YLuAl2O6 (P-3m1)

The starting structure is that of LuAlO3 (P6_3/mmc), with 1/2 of the Lu replaced by Y in one ordered arrangement.

Method
The geometry is from PBE (VASP, 520 eV cutoff) under symmetry constraints. Single-point runs followed with the hybrid HSE06@PBE (GPAW). Values from the machine-learned potential MACE-MPA-0+D3(BJ) follow a separate relaxation.

Computing times, on virtual CPUs of a shared server
Method | k-points | One run
PBE (VASP) | 8×8×2 | not given
r2SCAN (VASP) | 8×8×2 | not given
HSE06@PBE (GPAW) | 5×5×1 | 2.1 min on 2 CPUs
MACE-MPA-0+D3(BJ) | n/a | under 1 s on 1 CPU
One run is the wall time to compute the 10-atom cell from scratch, at fixed geometry with those k-points, plus any analysis of its bands, orbitals and charges, which differs between methods.

A machine-learned potential finds that this structure, once disturbed, distorts and gains at least 10 meV per atom. The HSE06@PBE k-mesh misses a band edge, which was reached by a step of 0.14 eV along the PBE bands. PBE (VASP): With the Lu_3 pseudopotential, Lu's bonds to O and F come out up to about 1% shorter than in all-electron runs with the same functional, and volumes up to 4% smaller.

Structure
data_YLuAl2O6
_symmetry_space_group_name_H-M 'P-3m1'
_symmetry_Int_Tables_number 164
_cell_length_a 3.43
_cell_length_b 3.43
_cell_length_c 11.483
_cell_angle_alpha 90
_cell_angle_beta 90
_cell_angle_gamma 120
loop_
_atom_site_label
_atom_site_fract_x
_atom_site_fract_y
_atom_site_fract_z
O1 0.3333 0.6667 0.4065
O2 0.3333 0.6667 0.0878
O3 0 0 0.2465
Al1 0.3333 0.6667 0.2468
Y1 0 0 0.5
Lu1 0 0 0

Properties
Property | Method and value
Band gap (eV) | PBE gives 3.60, HSE06@PBE gives 5.35
Formation energy (eV/atom) | PBE gives −3.297, MACE-MPA-0+D3(BJ) gives −3.510
Volume per atom (Å³) | PBE gives 11.70, MACE-MPA-0+D3(BJ) gives 11.51
Mean static permittivity | PBE gives 15.8

In PBE the gap is indirect; the valence edge is mainly O p; the conduction edge is mainly O s and Al s.

Stability
At 0 K, PBE finds no imaginary vibration at the zone centre, though MACE-MPA-0+D3(BJ) finds it unstable, with imaginary vibration in a supercell of 40 atoms (down to 94i cm⁻¹).